Relaxed structures: AuCu

In AuCu, one Au atom in 16 was replaced by V, Cr or W. All runs used one cell of 32 atoms, in which the atoms and the lattice relaxed.

AuCu (P4/mmm), relaxed in PBEsol:
{"group": "P4/mmm", "cell": {"a": 2.841, "c": 3.518}, "sites": [["Au", "1d", 0.5, 0.5, 0.5], ["Cu", "1a", 0, 0, 0]]}

V substituting for Au in AuCu (P4/mmm), 1 in 16, spin-polarized, relaxed in PBEsol:
{"group": "I4/mmm", "cell": {"a": 7.954, "c": 14.298}, "sites": [["Au", "2a", 0, 0, 0], ["Au", "4c", 0, 0.5, 0], ["Au", "4d", 0, 0.5, 0.25], ["Au", "4e", 0, 0, 0.2499], ["Au", "8f", 0.25, 0.25, 0.25], ["Au", "8h", 0.2449, 0.2449, 0.5], ["Cu", "16n", 0, 0.247, 0.375], ["Cu", "16n", 0, 0.2485, 0.1238], ["V", "2b", 0, 0, 0.5]]}

Cr substituting for Au in AuCu (P4/mmm), 1 in 16, spin-polarized, relaxed in PBEsol:
{"group": "I4/mmm", "cell": {"a": 7.969, "c": 14.235}, "sites": [["Au", "2a", 0, 0, 0], ["Au", "4c", 0, 0.5, 0], ["Au", "4d", 0, 0.5, 0.25], ["Au", "4e", 0, 0, 0.25], ["Au", "8f", 0.25, 0.25, 0.25], ["Au", "8h", 0.2453, 0.2453, 0.5], ["Cr", "2b", 0, 0, 0.5], ["Cu", "16n", 0, 0.2476, 0.375], ["Cu", "16n", 0, 0.249, 0.1241]]}

W substituting for Au in AuCu (P4/mmm), 1 in 16, relaxed in PBEsol:
{"group": "I4/mmm", "cell": {"a": 7.945, "c": 14.374}, "sites": [["Au", "2a", 0, 0, 0], ["Au", "4c", 0, 0.5, 0], ["Au", "4d", 0, 0.5, 0.25], ["Au", "4e", 0, 0, 0.2475], ["Au", "8f", 0.25, 0.25, 0.25], ["Au", "8h", 0.2459, 0.2459, 0.5], ["Cu", "16n", 0, 0.2441, 0.3749], ["Cu", "16n", 0, 0.2488, 0.1235], ["W", "2b", 0, 0, 0.5]]}
